MgBeSi2AsP3 (P1)

MgBeSi2AsP3 was modelled from MgBeSi2As4 (I-4) by replacing 75% of the As by P in an ordered pattern.

We optimised the atoms and lattice with plane-wave r2SCAN in VASP. For comparison we relaxed it with the hybrid HSE06 (VASP) and PBEsol (GPAW).

Computing times, on virtual CPUs of a shared AMD EPYC server
Method | k-points | One run
r2SCAN (VASP) | 6×6×6 | not given
PBEsol (GPAW) | 6×6×6 | 3 min on 4 CPUs
HSE03 (VASP) | 3×3×3 | not given
HSE06 (VASP) | 3×3×3 | not given
One run is the wall time to compute the 8-atom cell from scratch, at fixed geometry with those k-points, plus any analysis of its bands, orbitals and charges, which differs between methods. Semilocal runs correct the energies, forces and stresses of HSE03 (VASP) and HSE06 (VASP) for a coarse k-mesh, and a single run's time leaves them out.

The formation energy's elemental references include orthorhombic P. The HSE06 k-mesh is coarse, which can put its gap about 0.05 eV off.

Property | r2SCAN | HSE06 | PBEsol
Band gap (eV) | 1.47 | 1.84 | 1.04
Formation energy (eV/atom) | −0.404 | −0.388 | −0.311
Volume per atom (Å³) | 19.29 | 19.18 | 19.22
Bulk modulus (GPa) | 85 | n/a | 82
Harmonic-mean electron mass (m_e) | 0.378 | 0.358 | n/a
Harmonic-mean hole mass (m_e) | 0.36 | 0.35 | n/a

In r2SCAN the gap is direct; the valence edge is mainly P p and As p.

At 0 K, PBEsol finds no imaginary vibration at the zone centre. Its r2SCAN energy of mixing from MgBeSi2As4 and MgBeSi2P4 in the I-4 structure is +3 meV/atom.

data_MgBeSi2AsP3
_symmetry_space_group_name_H-M 'P1'
_symmetry_Int_Tables_number 1
_cell_length_a 5.403
_cell_length_b 5.431
_cell_length_c 6.473
_cell_angle_alpha 114.29
_cell_angle_beta 114.25
_cell_angle_gamma 90.32
loop_
_atom_site_label
_atom_site_fract_x
_atom_site_fract_y
_atom_site_fract_z
Be1 0.7405 0.2546 0.4931
Mg1 0.9965 0.9951 0.0092
Si1 0.5081 0.5071 0.0036
Si2 0.2547 0.7433 0.4966
P1 0.8648 0.4016 0.2671
P2 0.6025 0.594 0.7294
P3 0.4078 0.8683 0.2675
As1 0.1252 0.136 0.7336